Relaxed structures: Nb2GaC

In Nb2GaC, every Ga atom was replaced by Al, In or Hf. Each began in the structure of Nb2GaC, and the atoms and the lattice relaxed within its symmetry.

Nb2HfC (P63/mmc), unstable to distortion according to a learned potential, relaxed in r2SCAN:
{"group": "P6_3/mmc", "cell": {"a": 3.135, "c": 15.184}, "sites": [["C", "2a", 0, 0, 0], ["Hf", "2d", "1/3", "2/3", 0.75], ["Nb", "4f", "1/3", "2/3", 0.0825]]}

Nb2AlC (P63/mmc), held on the lattice of Nb2GaC, relaxed in PBEsol:
{"group": "P6_3/mmc", "cell": {"a": 3.118, "c": 13.469}, "sites": [["Al", "2d", "1/3", "2/3", 0.75], ["C", "2a", 0, 0, 0], ["Nb", "4f", "1/3", "2/3", 0.0897]]}

Nb2AlC (P63/mmc), held on the lattice of Nb2GaC, relaxed in r2SCAN:
{"group": "P6_3/mmc", "cell": {"a": 3.138, "c": 13.553}, "sites": [["Al", "2d", "1/3", "2/3", 0.75], ["C", "2a", 0, 0, 0], ["Nb", "4f", "1/3", "2/3", 0.0901]]}
